Relaxed structures: Sr2HfZrO6

In Sr2HfZrO6, one O atom in 18 (2-fold site) was replaced by H, N or F. All runs used one cell of 30 atoms, in which the atoms and the lattice relaxed.

H substituting for O (2-fold site) in Sr2HfZrO6 (I4/m), 1 in 18, relaxed in PBE:
30
Lattice="0 5.8118 0 5.8118 0 0 -2.9059 2.9059 -12.5599" pbc="T T T"
O 1.161 4.035 -12.505
O -1.777 4.651 -12.505
Zr 0 5.812 -12.536
O 1.777 6.973 -12.505
O -1.161 7.589 -12.505
Sr 0 2.906 -10.464
H 2.906 2.906 -10.485
O 0 5.812 -10.462
Sr 2.906 5.812 -10.464
O -1.146 4.046 -8.421
O 1.766 4.665 -8.421
Hf 0 5.812 -8.396
O -1.766 6.958 -8.421
O 1.146 7.578 -8.421
Zr 2.906 2.906 -8.308
Sr 0 2.906 -6.268
O 2.906 2.906 -6.274
O 0 5.812 -6.306
Sr 2.906 5.812 -6.268
O 1.779 1.137 -4.184
O 4.675 1.779 -4.184
Hf 2.906 2.906 -4.165
O 1.137 4.033 -4.184
O 4.033 4.675 -4.184
Zr 0 5.812 -4.215
Sr 0 2.906 -2.115
O 2.906 2.906 -2.08
O 0 5.812 -2.079
Sr 2.906 5.812 -2.115
Hf 0 5.812 -0.073

N substituting for O (2-fold site) in Sr2HfZrO6 (I4/m), 1 in 18, spin-polarized, relaxed in PBE:
30
Lattice="0 5.7963 0 5.7963 0 0 -2.8982 2.8982 -12.6526" pbc="T T T"
Sr 0 2.898 -10.542
N 2.898 2.898 -10.55
O 0 5.796 -10.538
Sr 2.898 5.796 -10.542
Zr 2.898 2.898 -8.398
O -1.115 4.025 -8.415
O 1.772 4.681 -8.415
Hf 0 5.796 -8.431
O -1.772 6.911 -8.415
O 1.115 7.568 -8.415
Sr 0 2.898 -6.312
O 2.898 2.898 -6.287
O 0 5.796 -6.335
Sr 2.898 5.796 -6.312
O 1.781 1.125 -4.217
O 4.672 1.781 -4.217
Hf 2.898 2.898 -4.209
O 1.125 4.015 -4.217
O 4.015 4.672 -4.217
Zr 0 5.796 -4.225
Sr 0 2.898 -2.123
O 2.898 2.898 -2.111
O 0 5.796 -2.137
Sr 2.898 5.796 -2.123
O 4.023 1.12 -0.022
O 1.12 1.774 -0.022
Zr 2.898 2.898 -0.004
O 4.677 4.023 -0.022
O 1.774 4.677 -0.022
Hf 0 5.796 -0.037

F substituting for O (2-fold site) in Sr2HfZrO6 (I4/m), 1 in 18, relaxed in PBE:
30
Lattice="0 5.8077 0 5.8077 0 0 -2.9039 2.9039 -12.6458" pbc="T T T"
O 1.163 4.029 -12.597
O -1.779 4.645 -12.597
Zr 0 5.808 -12.62
O 1.779 6.971 -12.597
O -1.163 7.587 -12.597
Sr 0 2.904 -10.539
F 2.904 2.904 -10.549
O 0 5.808 -10.532
Sr 2.904 5.808 -10.539
O -1.151 4.041 -8.476
O 1.767 4.656 -8.476
Hf 0 5.808 -8.455
O -1.767 6.959 -8.476
O 1.151 7.574 -8.476
Zr 2.904 2.904 -8.294
O 0 5.808 -6.36
Sr 0 2.904 -6.296
O 2.904 2.904 -6.289
Sr 2.904 5.808 -6.296
Zr 0 5.808 -4.262
O 1.779 1.136 -4.215
O 4.671 1.779 -4.215
Hf 2.904 2.904 -4.171
O 1.136 4.029 -4.215
O 4.029 4.671 -4.215
Sr 0 2.904 -2.138
O 2.904 2.904 -2.089
O 0 5.808 -2.122
Sr 2.904 5.808 -2.138
Hf 0 5.808 -0.138
